Relaxed structures: CsTl2NbTe4

Films of CsTl2NbTe4 with (100) faces were cut to different thicknesses. Each has the bulk's composition, and bare surfaces. Indices refer to the conventional cell of the ordered crystal (I-42m). The in-plane lattice was held at the bulk's, and all atoms relaxed.

The (100) surface of CsTl2NbTe4 (I-42m), 8.2 Å film, relaxed in HSE06:
16
Lattice="8.4018 0 0 0 9.3742 0 0 0 20.1945" pbc="T T F"
Te 5.751 1.453 6.255
Te 2.651 7.921 6.255
Tl 0 0 7.64
Nb 4.201 0 7.696
Cs 4.201 4.687 7.784
Tl 0 4.687 8.743
Te 2.584 1.452 9.219
Te 5.818 7.922 9.219
Te 6.785 3.235 10.976
Te 1.617 6.139 10.976
Tl 4.201 0 11.452
Cs 0 0 12.411
Nb 0 4.687 12.498
Tl 4.201 4.687 12.555
Te 1.55 3.234 13.94
Te 6.852 6.14 13.94

The (100) surface of CsTl2NbTe4 (I-42m), 8.2 Å film, relaxed in PBEsol:
16
Lattice="8.1986 0 0 0 9.0093 0 0 0 20.1945" pbc="T T F"
Te 5.72 1.39 6.465
Te 2.478 7.62 6.465
Cs 4.099 4.505 7.833
Nb 4.099 0 7.901
Tl 0 0 7.951
Tl 0 4.505 8.608
Te 2.494 1.484 9.398
Te 5.705 7.525 9.398
Te 6.593 3.02 10.796
Te 1.606 5.989 10.796
Tl 4.099 0 11.586
Tl 4.099 4.505 12.244
Nb 0 4.505 12.294
Cs 0 0 12.361
Te 1.621 3.115 13.729
Te 6.577 5.894 13.729

The (100) surface of CsTl2NbTe4 (I-42m), 8.2 Å film, relaxed in r2SCAN:
16
Lattice="8.3821 0 0 0 9.279 0 0 0 20.1945" pbc="T T F"
Te 5.794 1.419 6.383
Te 2.588 7.86 6.383
Nb 4.191 0 7.83
Cs 4.191 4.639 7.798
Tl 0 0 7.873
Tl 0 4.639 8.6
Te 2.599 1.493 9.363
Te 5.784 7.786 9.363
Te 6.79 3.147 10.832
Te 1.593 6.132 10.832
Tl 4.191 0 11.594
Tl 4.191 4.639 12.321
Cs 0 0 12.396
Nb 0 4.639 12.365
Te 1.603 3.22 13.812
Te 6.779 6.059 13.812

The (100) surface of CsTl2NbTe4 (I-42m), 16.4 Å film, relaxed in HSE06:
32
Lattice="8.4018 0 0 0 9.3742 0 0 0 28.3931" pbc="T T F"
Te 5.797 1.411 6.326
Te 2.605 7.963 6.326
Cs 4.201 4.687 7.577
Tl 0 0 7.757
Nb 4.201 0 7.776
Tl 0 4.687 8.433
Te 2.647 1.499 9.299
Te 5.755 7.875 9.299
Te 6.796 3.284 10.704
Te 1.606 6.09 10.704
Tl 4.201 0 11.824
Cs 0 0 11.965
Nb 0 4.687 12.234
Tl 4.201 4.687 12.261
Te 1.497 3.235 13.766
Te 6.905 6.139 13.766
Te 5.698 1.452 14.627
Te 2.704 7.923 14.627
Tl 0 0 16.132
Nb 4.201 0 16.159
Cs 4.201 4.687 16.428
Tl 0 4.687 16.569
Te 2.595 1.403 17.689
Te 5.807 7.972 17.689
Te 6.847 3.188 19.094
Te 1.554 6.186 19.094
Tl 4.201 0 19.96
Nb 0 4.687 20.617
Tl 4.201 4.687 20.636
Cs 0 0 20.816
Te 1.596 3.276 22.067
Te 6.806 6.098 22.067

The (100) surface of CsTl2NbTe4 (I-42m), 16.4 Å film, relaxed in PBEsol:
32
Lattice="8.1986 0 0 0 9.0093 0 0 0 28.3931" pbc="T T F"
Te 5.759 1.36 6.565
Te 2.44 7.649 6.565
Cs 4.099 4.505 7.75
Nb 4.099 0 7.999
Tl 0 0 8.092
Tl 0 4.505 8.499
Te 2.565 1.515 9.52
Te 5.634 7.494 9.52
Te 6.566 3.107 10.725
Te 1.633 5.903 10.725
Tl 4.099 0 11.98
Cs 0 0 12.067
Nb 0 4.505 12.229
Tl 4.099 4.505 12.306
Te 1.491 3.068 13.79
Te 6.708 5.942 13.79
Te 5.59 1.437 14.603
Te 2.609 7.572 14.603
Tl 0 0 16.087
Nb 4.099 0 16.164
Cs 4.099 4.505 16.326
Tl 0 4.505 16.413
Te 2.466 1.398 17.668
Te 5.732 7.611 17.668
Te 6.664 2.99 18.873
Te 1.534 6.019 18.873
Tl 4.099 0 19.894
Tl 4.099 4.505 20.301
Nb 0 4.505 20.394
Cs 0 0 20.643
Te 1.66 3.145 21.829
Te 6.539 5.865 21.829

The (100) surface of CsTl2NbTe4 (I-42m), 16.4 Å film, relaxed in r2SCAN:
32
Lattice="8.3821 0 0 0 9.279 0 0 0 28.3931" pbc="T T F"
Te 5.833 1.384 6.396
Te 2.549 7.895 6.396
Cs 4.191 4.639 7.6
Nb 4.191 0 7.85
Tl 0 0 7.914
Tl 0 4.639 8.387
Te 2.656 1.533 9.384
Te 5.726 7.746 9.384
Te 6.772 3.223 10.659
Te 1.61 6.056 10.659
Tl 4.191 0 11.905
Cs 0 0 12.014
Nb 0 4.639 12.196
Tl 4.191 4.639 12.215
Te 1.508 3.183 13.742
Te 6.874 6.096 13.742
Te 5.699 1.456 14.651
Te 2.683 7.823 14.651
Tl 0 0 16.178
Nb 4.191 0 16.198
Cs 4.191 4.639 16.379
Tl 0 4.639 16.488
Te 2.581 1.417 17.734
Te 5.801 7.862 17.734
Te 6.847 3.106 19.009
Te 1.535 6.173 19.009
Tl 4.191 0 20.006
Nb 0 4.639 20.543
Tl 4.191 4.639 20.479
Cs 0 0 20.793
Te 1.642 3.256 21.997
Te 6.74 6.023 21.997

The (100) surface of CsTl2NbTe4 (I-42m), 20.5 Å film, relaxed in HSE06:
40
Lattice="8.4018 0 0 0 9.3742 0 0 0 32.4924" pbc="T T F"
Te 5.811 1.395 6.35
Te 2.591 7.979 6.35
Cs 4.201 4.687 7.512
Tl 0 0 7.817
Nb 4.201 0 7.805
Tl 0 4.687 8.307
Te 2.667 1.514 9.331
Te 5.735 7.86 9.331
Te 6.817 3.257 10.58
Te 1.585 6.117 10.58
Tl 4.201 0 11.92
Cs 0 0 11.989
Nb 0 4.687 12.097
Tl 4.201 4.687 12.068
Te 1.524 3.25 13.623
Te 6.878 6.124 13.623
Te 5.74 1.419 14.694
Te 2.662 7.956 14.694
Tl 0 0 16.246
Nb 4.201 0 16.246
Tl 0 4.687 16.246
Cs 4.201 4.687 16.246
Te 2.662 1.419 17.799
Te 5.74 7.956 17.799
Te 6.878 3.25 18.869
Te 1.524 6.124 18.869
Nb 0 4.687 20.395
Tl 4.201 4.687 20.425
Cs 0 0 20.503
Tl 4.201 0 20.572
Te 1.585 3.257 21.913
Te 6.817 6.117 21.913
Te 5.735 1.514 23.161
Te 2.667 7.86 23.161
Tl 0 4.687 24.186
Tl 0 0 24.675
Nb 4.201 0 24.688
Cs 4.201 4.687 24.98
Te 2.591 1.395 26.142
Te 5.811 7.979 26.142

The (100) surface of CsTl2NbTe4 (I-42m), 20.5 Å film, relaxed in PBEsol:
40
Lattice="8.1986 0 0 0 9.0093 0 0 0 32.4924" pbc="T T F"
Te 5.769 1.349 6.604
Te 2.43 7.66 6.604
Cs 4.099 4.505 7.733
Nb 4.099 0 8.039
Tl 0 0 8.157
Tl 0 4.505 8.455
Te 2.581 1.524 9.564
Te 5.618 7.485 9.564
Te 6.583 3.083 10.681
Te 1.615 5.926 10.681
Cs 0 0 12.109
Tl 4.099 0 12.074
Nb 0 4.505 12.177
Tl 4.099 4.505 12.199
Te 1.519 3.076 13.724
Te 6.68 5.934 13.724
Te 5.642 1.408 14.688
Te 2.557 7.602 14.688
Tl 0 0 16.246
Nb 4.099 0 16.246
Tl 0 4.505 16.246
Cs 4.099 4.505 16.246
Te 2.557 1.408 17.805
Te 5.642 7.602 17.805
Te 6.68 3.076 18.768
Te 1.519 5.934 18.768
Nb 0 4.505 20.315
Tl 4.099 4.505 20.293
Cs 0 0 20.384
Tl 4.099 0 20.418
Te 1.615 3.083 21.811
Te 6.583 5.926 21.811
Te 5.618 1.524 22.928
Te 2.581 7.485 22.928
Tl 0 4.505 24.038
Tl 0 0 24.335
Nb 4.099 0 24.453
Cs 4.099 4.505 24.76
Te 2.43 1.349 25.888
Te 5.769 7.66 25.888

The (100) surface of CsTl2NbTe4 (I-42m), 20.5 Å film, relaxed in r2SCAN:
40
Lattice="8.3821 0 0 0 9.279 0 0 0 32.4924" pbc="T T F"
Te 5.841 1.373 6.393
Te 2.541 7.906 6.393
Cs 4.191 4.639 7.542
Nb 4.191 0 7.849
Tl 0 0 7.932
Tl 0 4.639 8.297
Te 2.67 1.542 9.386
Te 5.712 7.737 9.386
Te 6.788 3.202 10.569
Te 1.594 6.077 10.569
Cs 0 0 12.015
Tl 4.191 0 11.955
Nb 0 4.639 12.097
Tl 4.191 4.639 12.072
Te 1.53 3.194 13.637
Te 6.852 6.085 13.637
Te 5.739 1.429 14.687
Te 2.644 7.85 14.687
Tl 0 0 16.246
Nb 4.191 0 16.246
Tl 0 4.639 16.246
Cs 4.191 4.639 16.246
Te 2.644 1.429 17.806
Te 5.739 7.85 17.806
Te 6.852 3.194 18.855
Te 1.53 6.085 18.855
Nb 0 4.639 20.396
Tl 4.191 4.639 20.42
Cs 0 0 20.477
Tl 4.191 0 20.538
Te 1.594 3.202 21.923
Te 6.788 6.077 21.923
Te 5.712 1.542 23.106
Te 2.67 7.737 23.106
Tl 0 4.639 24.196
Tl 0 0 24.56
Nb 4.191 0 24.643
Cs 4.191 4.639 24.951
Te 2.541 1.373 26.1
Te 5.841 7.906 26.1
